Relaxed structures: Ti2In5

In Ti2In5, one Ti atom in 8 was replaced by V, Mn or Ta. All runs used one cell of 28 atoms, in which the atoms and the lattice relaxed.

V substituting for Ti in Ti2In5 (P4/mbm), 1 in 8, relaxed in r2SCAN:
{"group": "Amm2", "cell": {"a": 5.965, "b": 14.134, "c": 14.139}, "sites": [["In", "4c", 0.2483, 0, 0.5013], ["In", "4c", 0.25, 0, 0.0001], ["In", "8f", 0.2482, 0.1127, 0.8207], ["In", "8f", 0.2487, 0.1771, 0.6148], ["In", "8f", 0.2497, 0.1783, 0.3857], ["In", "8f", 0.2498, 0.1144, 0.1782], ["Ti", "2a", 0, 0, 0.3209], ["Ti", "2b", 0.5, 0, 0.322], ["Ti", "2b", 0.5, 0, 0.6788], ["Ti", "4d", 0, 0.179, 0.9999], ["Ti", "4e", 0.5, 0.1792, 0.9999], ["V", "2a", 0, 0, 0.6781]]}

V substituting for Ti in Ti2In5 (P4/mbm), 1 in 8, relaxed in PBEsol:
{"group": "Amm2", "cell": {"a": 5.923, "b": 13.998, "c": 14.0}, "sites": [["In", "4c", 0.2483, 0, 0.5012], ["In", "4c", 0.25, 0, 0.0001], ["In", "8f", 0.2482, 0.113, 0.8207], ["In", "8f", 0.2488, 0.1773, 0.6149], ["In", "8f", 0.2497, 0.1784, 0.3855], ["In", "8f", 0.2498, 0.1146, 0.1784], ["Ti", "2a", 0, 0, 0.3211], ["Ti", "2b", 0.5, 0, 0.3222], ["Ti", "2b", 0.5, 0, 0.6787], ["Ti", "4d", 0, 0.1788, 0.9999], ["Ti", "4e", 0.5, 0.1791, 0.9998], ["V", "2a", 0, 0, 0.6779]]}

V substituting for Ti in Ti2In5 (P4/mbm), 1 in 8, relaxed in r2SCAN+rVV10:
{"group": "Amm2", "cell": {"a": 5.943, "b": 14.062, "c": 14.069}, "sites": [["In", "4c", 0.2484, 0, 0.5012], ["In", "4c", 0.25, 0, 0.0001], ["In", "8f", 0.2482, 0.113, 0.8208], ["In", "8f", 0.2488, 0.1772, 0.6151], ["In", "8f", 0.2497, 0.1783, 0.3854], ["In", "8f", 0.2499, 0.1147, 0.1782], ["Ti", "2a", 0, 0, 0.3208], ["Ti", "2b", 0.5, 0, 0.3218], ["Ti", "2b", 0.5, 0, 0.6789], ["Ti", "4d", 0, 0.1791, 0], ["Ti", "4e", 0.5, 0.1794, 0.9999], ["V", "2a", 0, 0, 0.6782]]}

V substituting for Ti in Ti2In5 (P4/mbm), 1 in 8, relaxed in HSE06:
{"group": "Amm2", "cell": {"a": 5.938, "b": 14.145, "c": 14.155}, "sites": [["In", "4c", 0.2486, 0, 0.5011], ["In", "4c", 0.2499, 0, 0.0001], ["In", "8f", 0.2484, 0.1125, 0.8206], ["In", "8f", 0.2488, 0.1774, 0.6146], ["In", "8f", 0.2498, 0.1784, 0.3858], ["In", "8f", 0.25, 0.1142, 0.1784], ["Ti", "2a", 0, 0, 0.3212], ["Ti", "2b", 0.5, 0, 0.3216], ["Ti", "2b", 0.5, 0, 0.6789], ["Ti", "4d", 0, 0.1791, 0], ["Ti", "4e", 0.5, 0.1793, 0.9998], ["V", "2a", 0, 0, 0.6786]]}

Mn substituting for Ti in Ti2In5 (P4/mbm), 1 in 8, spin-polarized, relaxed in r2SCAN (doubtful: the cells may be in different spin or electronic states, so their differences needn't come from the stated change):
{"group": "Amm2", "cell": {"a": 6.036, "b": 14.175, "c": 14.151}, "sites": [["In", "4c", 0.2487, 0, 0.9983], ["In", "4c", 0.2504, 0, 0.5012], ["In", "8f", 0.2502, 0.1777, 0.3861], ["In", "8f", 0.2502, 0.1139, 0.1781], ["In", "8f", 0.2504, 0.1149, 0.8205], ["In", "8f", 0.2512, 0.1791, 0.6154], ["Mn", "2a", 0, 0, 0.6789], ["Ti", "2a", 0, 0, 0.322], ["Ti", "2b", 0.5, 0, 0.3199], ["Ti", "2b", 0.5, 0, 0.6798], ["Ti", "4d", 0, 0.1802, 0.9998], ["Ti", "4e", 0.5, 0.179, 0.9999]]}

Mn substituting for Ti in Ti2In5 (P4/mbm), 1 in 8, spin-polarized, relaxed in PBEsol:
{"group": "Amm2", "cell": {"a": 5.954, "b": 14.009, "c": 13.983}, "sites": [["In", "4c", 0.2489, 0, 0.5019], ["In", "4c", 0.2493, 0, 0.9988], ["In", "8f", 0.2494, 0.1141, 0.82], ["In", "8f", 0.2496, 0.178, 0.3856], ["In", "8f", 0.25, 0.1142, 0.1782], ["In", "8f", 0.2502, 0.1784, 0.6158], ["Mn", "2a", 0, 0, 0.6785], ["Ti", "2a", 0, 0, 0.3221], ["Ti", "2b", 0.5, 0, 0.3207], ["Ti", "2b", 0.5, 0, 0.6794], ["Ti", "4d", 0, 0.1797, 0.9998], ["Ti", "4e", 0.5, 0.179, 0.9998]]}

Mn substituting for Ti in Ti2In5 (P4/mbm), 1 in 8, spin-polarized, relaxed in r2SCAN+rVV10 (doubtful: the cells may be in different spin or electronic states, so their differences needn't come from the stated change):
{"group": "Amm2", "cell": {"a": 6.007, "b": 14.098, "c": 14.079}, "sites": [["In", "4c", 0.2488, 0, 0.9984], ["In", "4c", 0.2503, 0, 0.5013], ["In", "8f", 0.2501, 0.1777, 0.3858], ["In", "8f", 0.2502, 0.1142, 0.1782], ["In", "8f", 0.2503, 0.1151, 0.8205], ["In", "8f", 0.251, 0.1789, 0.6157], ["Mn", "2a", 0, 0, 0.679], ["Ti", "2a", 0, 0, 0.3219], ["Ti", "2b", 0.5, 0, 0.3199], ["Ti", "2b", 0.5, 0, 0.6798], ["Ti", "4d", 0, 0.1803, 0.9998], ["Ti", "4e", 0.5, 0.1791, 0.9999]]}

Mn substituting for Ti in Ti2In5 (P4/mbm), 1 in 8, spin-polarized, relaxed in HSE06 (doubtful: the cells may be in different spin or electronic states, so their differences needn't come from the stated change):
{"group": "Amm2", "cell": {"a": 6.021, "b": 14.289, "c": 14.251}, "sites": [["In", "4c", 0.2486, 0, 0.9981], ["In", "4c", 0.2509, 0, 0.5007], ["In", "8f", 0.2493, 0.1775, 0.3861], ["In", "8f", 0.2498, 0.1135, 0.178], ["In", "8f", 0.2516, 0.1151, 0.8211], ["In", "8f", 0.2522, 0.1797, 0.6154], ["Mn", "2a", 0, 0, 0.6796], ["Ti", "2a", 0, 0, 0.3213], ["Ti", "2b", 0.5, 0, 0.3192], ["Ti", "2b", 0.5, 0, 0.6809], ["Ti", "4d", 0, 0.1815, 0.9997], ["Ti", "4e", 0.5, 0.1801, 0.9997]]}

Ta substituting for Ti in Ti2In5 (P4/mbm), 1 in 8, relaxed in r2SCAN:
{"group": "Amm2", "cell": {"a": 5.975, "b": 14.171, "c": 14.193}, "sites": [["In", "4c", 0.2501, 0, 0.0008], ["In", "4c", 0.2502, 0, 0.499], ["In", "8f", 0.2496, 0.178, 0.6138], ["In", "8f", 0.2497, 0.1783, 0.3856], ["In", "8f", 0.2498, 0.1143, 0.1782], ["In", "8f", 0.2498, 0.1138, 0.8226], ["Ta", "2a", 0, 0, 0.6786], ["Ti", "2a", 0, 0, 0.32], ["Ti", "2b", 0.5, 0, 0.3217], ["Ti", "2b", 0.5, 0, 0.6788], ["Ti", "4d", 0, 0.1786, 0.0003], ["Ti", "4e", 0.5, 0.1791, 0.9999]]}

Ta substituting for Ti in Ti2In5 (P4/mbm), 1 in 8, relaxed in PBEsol:
{"group": "Amm2", "cell": {"a": 5.933, "b": 14.037, "c": 14.056}, "sites": [["In", "4c", 0.2502, 0, 0.0008], ["In", "4c", 0.2504, 0, 0.4988], ["In", "8f", 0.2497, 0.1783, 0.3854], ["In", "8f", 0.2498, 0.1782, 0.6139], ["In", "8f", 0.2498, 0.1145, 0.1783], ["In", "8f", 0.25, 0.1142, 0.8227], ["Ta", "2a", 0, 0, 0.6786], ["Ti", "2a", 0, 0, 0.3201], ["Ti", "2b", 0.5, 0, 0.3217], ["Ti", "2b", 0.5, 0, 0.6787], ["Ti", "4d", 0, 0.1785, 0.0003], ["Ti", "4e", 0.5, 0.179, 0.9999]]}

Ta substituting for Ti in Ti2In5 (P4/mbm), 1 in 8, relaxed in r2SCAN+rVV10:
{"group": "Amm2", "cell": {"a": 5.953, "b": 14.101, "c": 14.12}, "sites": [["In", "4c", 0.2501, 0, 0.0008], ["In", "4c", 0.2503, 0, 0.4989], ["In", "8f", 0.2496, 0.1783, 0.3853], ["In", "8f", 0.2497, 0.178, 0.6141], ["In", "8f", 0.2499, 0.1146, 0.1782], ["In", "8f", 0.2499, 0.1141, 0.8227], ["Ta", "2a", 0, 0, 0.6788], ["Ti", "2a", 0, 0, 0.3199], ["Ti", "2b", 0.5, 0, 0.3215], ["Ti", "2b", 0.5, 0, 0.679], ["Ti", "4d", 0, 0.1788, 0.0003], ["Ti", "4e", 0.5, 0.1793, 0.9999]]}

Ta substituting for Ti in Ti2In5 (P4/mbm), 1 in 8, relaxed in HSE06:
{"group": "Amm2", "cell": {"a": 5.952, "b": 14.182, "c": 14.207}, "sites": [["In", "4c", 0.25, 0, 0.4989], ["In", "4c", 0.2501, 0, 0.0007], ["In", "8f", 0.2494, 0.1782, 0.6136], ["In", "8f", 0.2497, 0.1137, 0.8226], ["In", "8f", 0.2497, 0.1784, 0.3857], ["In", "8f", 0.2499, 0.1141, 0.1784], ["Ta", "2a", 0, 0, 0.6785], ["Ti", "2a", 0, 0, 0.32], ["Ti", "2b", 0.5, 0, 0.3217], ["Ti", "2b", 0.5, 0, 0.6789], ["Ti", "4d", 0, 0.1786, 0.0002], ["Ti", "4e", 0.5, 0.1792, 0.0001]]}
